Relaxed structures: Cs2RbAsF6

In Cs2RbAsF6, one As atom in 4 was replaced by Si, In or Pb. All runs used one cell of 40 atoms, in which the atoms and the lattice relaxed.

Cs2RbAsF6 (Fm-3m), relaxed in r2SCAN (our DFT code):
{"group": "Fm-3m", "cell": {"a": 9.431}, "sites": [["As", "4b", 0, 0, 0.5], ["Cs", "8c", 0.25, 0.25, 0.25], ["F", "24e", 0, 0, 0.2819], ["Rb", "4a", 0, 0, 0]]}

Cs2RbAsF6 (Fm-3m), relaxed in vdW-DF3-opt2 (Quantum ESPRESSO):
{"group": "Fm-3m", "cell": {"a": 9.418}, "sites": [["As", "4b", 0, 0, 0.5], ["Cs", "8c", 0.25, 0.25, 0.25], ["F", "24e", 0, 0, 0.2801], ["Rb", "4a", 0, 0, 0]]}

Cs2RbAsF6 (Fm-3m), relaxed in r2SCAN+rVV10 (our DFT code):
{"group": "Fm-3m", "cell": {"a": 9.354}, "sites": [["As", "4b", 0, 0, 0.5], ["Cs", "8c", 0.25, 0.25, 0.25], ["F", "24e", 0, 0, 0.2808], ["Rb", "4a", 0, 0, 0]]}

Cs2RbAsF6 (Fm-3m), relaxed in HISS (our DFT code):
{"group": "Fm-3m", "cell": {"a": 9.46}, "sites": [["As", "4b", 0, 0, 0.5], ["Cs", "8c", 0.25, 0.25, 0.25], ["F", "24e", 0, 0, 0.2836], ["Rb", "4a", 0, 0, 0]]}

Cs2RbAsF6 (Fm-3m), relaxed in LDA (CP2K):
{"group": "Fm-3m", "cell": {"a": 9.215}, "sites": [["As", "4b", 0, 0, 0.5], ["Cs", "8c", 0.25, 0.25, 0.25], ["F", "24e", 0, 0, 0.2788], ["Rb", "4a", 0, 0, 0]]}

Si substituting for As in Cs2RbAsF6 (Fm-3m), 1 in 4, relaxed in r2SCAN (our DFT code):
{"group": "Pm-3m", "cell": {"a": 9.43}, "sites": [["As", "3d", 0, 0, 0.5], ["Cs", "8g", 0.2445, 0.2445, 0.2445], ["F", "6e", 0, 0, 0.2808], ["F", "6f", 0.3187, 0.5, 0.5], ["F", "12h", 0, 0.2214, 0.5], ["Rb", "1a", 0, 0, 0], ["Rb", "3c", 0, 0.5, 0.5], ["Si", "1b", 0.5, 0.5, 0.5]]}

Si substituting for As in Cs2RbAsF6 (Fm-3m), 1 in 4, relaxed in PBEsol (our DFT code):
{"group": "Pm-3m", "cell": {"a": 9.397}, "sites": [["As", "3d", 0, 0, 0.5], ["Cs", "8g", 0.2439, 0.2439, 0.2439], ["F", "6e", 0, 0, 0.2799], ["F", "6f", 0.317, 0.5, 0.5], ["F", "12h", 0, 0.2213, 0.5], ["Rb", "1a", 0, 0, 0], ["Rb", "3c", 0, 0.5, 0.5], ["Si", "1b", 0.5, 0.5, 0.5]]}

Si substituting for As in Cs2RbAsF6 (Fm-3m), 1 in 4, relaxed in r2SCAN+rVV10 (our DFT code):
{"group": "Pm-3m", "cell": {"a": 9.347}, "sites": [["As", "3d", 0, 0, 0.5], ["Cs", "8g", 0.2448, 0.2448, 0.2448], ["F", "6e", 0, 0, 0.2796], ["F", "6f", 0.3171, 0.5, 0.5], ["F", "12h", 0, 0.2225, 0.5], ["Rb", "1a", 0, 0, 0], ["Rb", "3c", 0, 0.5, 0.5], ["Si", "1b", 0.5, 0.5, 0.5]]}

Si substituting for As in Cs2RbAsF6 (Fm-3m), 1 in 4, relaxed in HSE06 (our DFT code):
{"group": "Pm-3m", "cell": {"a": 9.531}, "sites": [["As", "3d", 0, 0, 0.5], ["Cs", "8g", 0.2439, 0.2439, 0.2439], ["F", "6e", 0, 0, 0.2827], ["F", "6f", 0.3209, 0.5, 0.5], ["F", "12h", 0, 0.218, 0.5], ["Rb", "1a", 0, 0, 0], ["Rb", "3c", 0, 0.5, 0.5], ["Si", "1b", 0.5, 0.5, 0.5]]}

Si substituting for As in Cs2RbAsF6 (Fm-3m), 1 in 4, relaxed in LDA (CP2K):
{"group": "Pm-3m", "cell": {"a": 9.205}, "sites": [["As", "3d", 0, 0, 0.5], ["Cs", "8g", 0.2445, 0.2445, 0.2445], ["F", "6e", 0, 0, 0.2772], ["F", "6f", 0.3144, 0.5, 0.5], ["F", "12h", 0, 0.2238, 0.5], ["Rb", "1a", 0, 0, 0], ["Rb", "3c", 0, 0.5, 0.5], ["Si", "1b", 0.5, 0.5, 0.5]]}

In substituting for As in Cs2RbAsF6 (Fm-3m), 1 in 4, relaxed in r2SCAN (our DFT code):
{"group": "Pm-3m", "cell": {"a": 9.44}, "sites": [["As", "3d", 0, 0, 0.5], ["Cs", "8g", 0.2495, 0.2495, 0.2495], ["F", "6e", 0, 0, 0.2819], ["F", "6f", 0.2799, 0.5, 0.5], ["F", "12h", 0, 0.2178, 0.5], ["In", "1b", 0.5, 0.5, 0.5], ["Rb", "1a", 0, 0, 0], ["Rb", "3c", 0, 0.5, 0.5]]}

In substituting for As in Cs2RbAsF6 (Fm-3m), 1 in 4, relaxed in PBEsol (our DFT code):
{"group": "Pm-3m", "cell": {"a": 9.406}, "sites": [["As", "3d", 0, 0, 0.5], ["Cs", "8g", 0.2495, 0.2495, 0.2495], ["F", "6e", 0, 0, 0.2812], ["F", "6f", 0.2787, 0.5, 0.5], ["F", "12h", 0, 0.2185, 0.5], ["In", "1b", 0.5, 0.5, 0.5], ["Rb", "1a", 0, 0, 0], ["Rb", "3c", 0, 0.5, 0.5]]}

In substituting for As in Cs2RbAsF6 (Fm-3m), 1 in 4, relaxed in vdW-DF3-opt2 (Quantum ESPRESSO):
{"group": "Pm-3m", "cell": {"a": 9.424}, "sites": [["As", "3d", 0, 0, 0.5], ["Cs", "8g", 0.2496, 0.2496, 0.2496], ["F", "6e", 0, 0, 0.28], ["F", "6f", 0.2786, 0.5, 0.5], ["F", "12h", 0, 0.2198, 0.5], ["In", "1b", 0.5, 0.5, 0.5], ["Rb", "1a", 0, 0, 0], ["Rb", "3c", 0, 0.5, 0.5]]}

In substituting for As in Cs2RbAsF6 (Fm-3m), 1 in 4, relaxed in r2SCAN+rVV10 (our DFT code):
{"group": "Pm-3m", "cell": {"a": 9.362}, "sites": [["As", "3d", 0, 0, 0.5], ["Cs", "8g", 0.2496, 0.2496, 0.2496], ["F", "6e", 0, 0, 0.2807], ["F", "6f", 0.2788, 0.5, 0.5], ["F", "12h", 0, 0.219, 0.5], ["In", "1b", 0.5, 0.5, 0.5], ["Rb", "1a", 0, 0, 0], ["Rb", "3c", 0, 0.5, 0.5]]}

In substituting for As in Cs2RbAsF6 (Fm-3m), 1 in 4, relaxed in HSE06 (our DFT code):
{"group": "Pm-3m", "cell": {"a": 9.518}, "sites": [["As", "3d", 0, 0, 0.5], ["Cs", "8g", 0.2495, 0.2495, 0.2495], ["F", "6e", 0, 0, 0.2838], ["F", "6f", 0.2815, 0.5, 0.5], ["F", "12h", 0, 0.2159, 0.5], ["In", "1b", 0.5, 0.5, 0.5], ["Rb", "1a", 0, 0, 0], ["Rb", "3c", 0, 0.5, 0.5]]}

In substituting for As in Cs2RbAsF6 (Fm-3m), 1 in 4, relaxed in HISS (our DFT code):
{"group": "Pm-3m", "cell": {"a": 9.468}, "sites": [["As", "3d", 0, 0, 0.5], ["Cs", "8g", 0.2496, 0.2496, 0.2496], ["F", "6e", 0, 0, 0.2835], ["F", "6f", 0.2816, 0.5, 0.5], ["F", "12h", 0, 0.2162, 0.5], ["In", "1b", 0.5, 0.5, 0.5], ["Rb", "1a", 0, 0, 0], ["Rb", "3c", 0, 0.5, 0.5]]}

In substituting for As in Cs2RbAsF6 (Fm-3m), 1 in 4, relaxed in LDA (CP2K):
{"group": "Pm-3m", "cell": {"a": 9.226}, "sites": [["As", "3d", 0, 0, 0.5], ["Cs", "8g", 0.2496, 0.2496, 0.2496], ["F", "6e", 0, 0, 0.2788], ["F", "6f", 0.2763, 0.5, 0.5], ["F", "12h", 0, 0.2209, 0.5], ["In", "1b", 0.5, 0.5, 0.5], ["Rb", "1a", 0, 0, 0], ["Rb", "3c", 0, 0.5, 0.5]]}

Pb substituting for As in Cs2RbAsF6 (Fm-3m), 1 in 4, spin-polarized, relaxed in r2SCAN (our DFT code):
{"group": "Pm-3m", "cell": {"a": 9.519}, "sites": [["As", "3d", 0, 0, 0.5], ["Cs", "8g", 0.2471, 0.2471, 0.2471], ["F", "6e", 0, 0, 0.2822], ["F", "6f", 0.2678, 0.5, 0.5], ["F", "12h", 0, 0.2162, 0.5], ["Pb", "1b", 0.5, 0.5, 0.5], ["Rb", "1a", 0, 0, 0], ["Rb", "3c", 0, 0.5, 0.5]]}

Pb substituting for As in Cs2RbAsF6 (Fm-3m), 1 in 4, spin-polarized, relaxed in PBEsol (our DFT code):
{"group": "Pm-3m", "cell": {"a": 9.484}, "sites": [["As", "3d", 0, 0, 0.5], ["Cs", "8g", 0.2468, 0.2468, 0.2468], ["F", "6e", 0, 0, 0.2816], ["F", "6f", 0.2666, 0.5, 0.5], ["F", "12h", 0, 0.2167, 0.5], ["Pb", "1b", 0.5, 0.5, 0.5], ["Rb", "1a", 0, 0, 0], ["Rb", "3c", 0, 0.5, 0.5]]}

Pb substituting for As in Cs2RbAsF6 (Fm-3m), 1 in 4, spin-polarized, relaxed in r2SCAN+rVV10 (our DFT code):
{"group": "Pm-3m", "cell": {"a": 9.439}, "sites": [["As", "3d", 0, 0, 0.5], ["Cs", "8g", 0.2472, 0.2472, 0.2472], ["F", "6e", 0, 0, 0.2811], ["F", "6f", 0.2669, 0.5, 0.5], ["F", "12h", 0, 0.2174, 0.5], ["Pb", "1b", 0.5, 0.5, 0.5], ["Rb", "1a", 0, 0, 0], ["Rb", "3c", 0, 0.5, 0.5]]}

Pb substituting for As in Cs2RbAsF6 (Fm-3m), 1 in 4, spin-polarized, relaxed in HSE06 (our DFT code):
{"group": "Pm-3m", "cell": {"a": 9.596}, "sites": [["As", "3d", 0, 0, 0.5], ["Cs", "8g", 0.247, 0.247, 0.247], ["F", "6e", 0, 0, 0.2841], ["F", "6f", 0.2697, 0.5, 0.5], ["F", "12h", 0, 0.2141, 0.5], ["Pb", "1b", 0.5, 0.5, 0.5], ["Rb", "1a", 0, 0, 0], ["Rb", "3c", 0, 0.5, 0.5]]}

Pb substituting for As in Cs2RbAsF6 (Fm-3m), 1 in 4, spin-polarized, relaxed in HISS (our DFT code):
{"group": "Pm-3m", "cell": {"a": 9.545}, "sites": [["As", "3d", 0, 0, 0.5], ["Cs", "8g", 0.2469, 0.2469, 0.2469], ["F", "6e", 0, 0, 0.2839], ["F", "6f", 0.2701, 0.5, 0.5], ["F", "12h", 0, 0.2144, 0.5], ["Pb", "1b", 0.5, 0.5, 0.5], ["Rb", "1a", 0, 0, 0], ["Rb", "3c", 0, 0.5, 0.5]]}

Pb substituting for As in Cs2RbAsF6 (Fm-3m), 1 in 4, spin-polarized, relaxed in LDA (CP2K):
{"group": "Pm-3m", "cell": {"a": 9.281}, "sites": [["As", "3d", 0, 0, 0.5], ["Cs", "8g", 0.2476, 0.2476, 0.2476], ["F", "6e", 0, 0, 0.2791], ["F", "6f", 0.267, 0.5, 0.5], ["F", "12h", 0, 0.2198, 0.5], ["Pb", "1b", 0.5, 0.5, 0.5], ["Rb", "1a", 0, 0, 0], ["Rb", "3c", 0, 0.5, 0.5]]}
